Relaxed structures: W3TaS2Se4Te2

The S and Te atoms of W3TaS2Se4Te2 were arranged in different patterns on the sites that they share. All patterns used one cell of 24 atoms with 8 of these sites, and the atoms and the lattice relaxed.

W3TaS2Se4Te2 (P3m1), P3m1 order with 0% unlike pairs, relaxed in r2SCAN+D3(BJ) (VASP):
{"group": "P3m1", "cell": {"a": 3.353, "c": 26.285}, "sites": [["S", "1b", "1/3", "2/3", 0.0298], ["S", "1b", "1/3", "2/3", 0.9154], ["Se", "1a", 0, 0, 0.1482], ["Se", "1a", 0, 0, 0.2768], ["Se", "1a", 0, 0, 0.6712], ["Se", "1a", 0, 0, 0.7964], ["Ta", "1b", "1/3", "2/3", 0.2125], ["Te", "1b", "1/3", "2/3", 0.4011], ["Te", "1b", "1/3", "2/3", 0.544], ["W", "1a", 0, 0, 0.4726], ["W", "1a", 0, 0, 0.9726], ["W", "1b", "1/3", "2/3", 0.7338]]}

W3TaS2Se4Te2 (P3m1), P3m1 order with 0% unlike pairs, relaxed in rev-vdW-DF2 (VASP):
{"group": "P3m1", "cell": {"a": 3.354, "c": 26.256}, "sites": [["S", "1b", "1/3", "2/3", 0.0306], ["S", "1b", "1/3", "2/3", 0.915], ["Se", "1a", 0, 0, 0.1474], ["Se", "1a", 0, 0, 0.2779], ["Se", "1a", 0, 0, 0.6702], ["Se", "1a", 0, 0, 0.7973], ["Ta", "1b", "1/3", "2/3", 0.2127], ["Te", "1b", "1/3", "2/3", 0.3997], ["Te", "1b", "1/3", "2/3", 0.5448], ["W", "1a", 0, 0, 0.4723], ["W", "1a", 0, 0, 0.9728], ["W", "1b", "1/3", "2/3", 0.7338]]}

W3TaS2Se4Te2 (P3m1), P3m1 order with 8% unlike pairs, relaxed in r2SCAN+D3(BJ) (VASP):
{"group": "P3m1", "cell": {"a": 3.361, "c": 52.42}, "sites": [["S", "1b", "1/3", "2/3", 0.0215], ["S", "1b", "1/3", "2/3", 0.2039], ["S", "1b", "1/3", "2/3", 0.453], ["S", "1b", "1/3", "2/3", 0.7025], ["Se", "1a", 0, 0, 0.0806], ["Se", "1a", 0, 0, 0.145], ["Se", "1a", 0, 0, 0.3318], ["Se", "1a", 0, 0, 0.3945], ["Se", "1a", 0, 0, 0.5791], ["Se", "1a", 0, 0, 0.6435], ["Se", "1a", 0, 0, 0.8306], ["Se", "1a", 0, 0, 0.8934], ["Ta", "1b", "1/3", "2/3", 0.1128], ["Ta", "1b", "1/3", "2/3", 0.6114], ["Te", "1b", "1/3", "2/3", 0.2679], ["Te", "1b", "1/3", "2/3", 0.517], ["Te", "1b", "1/3", "2/3", 0.7665], ["Te", "1b", "1/3", "2/3", 0.9575], ["W", "1a", 0, 0, 0.2318], ["W", "1a", 0, 0, 0.4808], ["W", "1a", 0, 0, 0.7305], ["W", "1a", 0, 0, 0.9936], ["W", "1b", "1/3", "2/3", 0.3631], ["W", "1b", "1/3", "2/3", 0.862]]}

W3TaS2Se4Te2 (P3m1), P3m1 order with 8% unlike pairs, relaxed in rev-vdW-DF2 (VASP):
{"group": "P3m1", "cell": {"a": 3.363, "c": 52.409}, "sites": [["S", "1b", "1/3", "2/3", 0.0216], ["S", "1b", "1/3", "2/3", 0.2037], ["S", "1b", "1/3", "2/3", 0.4529], ["S", "1b", "1/3", "2/3", 0.7023], ["Se", "1a", 0, 0, 0.08], ["Se", "1a", 0, 0, 0.1454], ["Se", "1a", 0, 0, 0.3314], ["Se", "1a", 0, 0, 0.3949], ["Se", "1a", 0, 0, 0.5786], ["Se", "1a", 0, 0, 0.6438], ["Se", "1a", 0, 0, 0.8302], ["Se", "1a", 0, 0, 0.8937], ["Ta", "1b", "1/3", "2/3", 0.1127], ["Ta", "1b", "1/3", "2/3", 0.6113], ["Te", "1b", "1/3", "2/3", 0.2684], ["Te", "1b", "1/3", "2/3", 0.5176], ["Te", "1b", "1/3", "2/3", 0.7671], ["Te", "1b", "1/3", "2/3", 0.9569], ["W", "1a", 0, 0, 0.2319], ["W", "1a", 0, 0, 0.481], ["W", "1a", 0, 0, 0.7306], ["W", "1a", 0, 0, 0.9934], ["W", "1b", "1/3", "2/3", 0.3631], ["W", "1b", "1/3", "2/3", 0.862]]}

W3TaS2Se4Te2 (P3m1), P3m1 order with 4% unlike pairs, relaxed in r2SCAN+D3(BJ) (VASP):
{"group": "P3m1", "cell": {"a": 3.357, "c": 52.427}, "sites": [["S", "1b", "1/3", "2/3", 0.0132], ["S", "1b", "1/3", "2/3", 0.4558], ["S", "1b", "1/3", "2/3", 0.7054], ["S", "1b", "1/3", "2/3", 0.9558], ["Se", "1a", 0, 0, 0.0724], ["Se", "1a", 0, 0, 0.1369], ["Se", "1a", 0, 0, 0.3345], ["Se", "1a", 0, 0, 0.3972], ["Se", "1a", 0, 0, 0.582], ["Se", "1a", 0, 0, 0.6465], ["Se", "1a", 0, 0, 0.8334], ["Se", "1a", 0, 0, 0.8962], ["Ta", "1b", "1/3", "2/3", 0.1047], ["Ta", "1b", "1/3", "2/3", 0.6143], ["Te", "1b", "1/3", "2/3", 0.1991], ["Te", "1b", "1/3", "2/3", 0.2708], ["Te", "1b", "1/3", "2/3", 0.5198], ["Te", "1b", "1/3", "2/3", 0.7694], ["W", "1a", 0, 0, 0.235], ["W", "1a", 0, 0, 0.4836], ["W", "1a", 0, 0, 0.7333], ["W", "1a", 0, 0, 0.9845], ["W", "1b", "1/3", "2/3", 0.3659], ["W", "1b", "1/3", "2/3", 0.8648]]}

W3TaS2Se4Te2 (P3m1), P3m1 order with 4% unlike pairs, relaxed in rev-vdW-DF2 (VASP):
{"group": "P3m1", "cell": {"a": 3.359, "c": 52.41}, "sites": [["S", "1b", "1/3", "2/3", 0.0135], ["S", "1b", "1/3", "2/3", 0.4555], ["S", "1b", "1/3", "2/3", 0.7051], ["S", "1b", "1/3", "2/3", 0.9556], ["Se", "1a", 0, 0, 0.0722], ["Se", "1a", 0, 0, 0.1375], ["Se", "1a", 0, 0, 0.334], ["Se", "1a", 0, 0, 0.3976], ["Se", "1a", 0, 0, 0.5813], ["Se", "1a", 0, 0, 0.6466], ["Se", "1a", 0, 0, 0.833], ["Se", "1a", 0, 0, 0.8966], ["Ta", "1b", "1/3", "2/3", 0.1048], ["Ta", "1b", "1/3", "2/3", 0.6141], ["Te", "1b", "1/3", "2/3", 0.1986], ["Te", "1b", "1/3", "2/3", 0.2712], ["Te", "1b", "1/3", "2/3", 0.5203], ["Te", "1b", "1/3", "2/3", 0.7699], ["W", "1a", 0, 0, 0.2349], ["W", "1a", 0, 0, 0.4836], ["W", "1a", 0, 0, 0.7333], ["W", "1a", 0, 0, 0.9845], ["W", "1b", "1/3", "2/3", 0.3659], ["W", "1b", "1/3", "2/3", 0.8648]]}
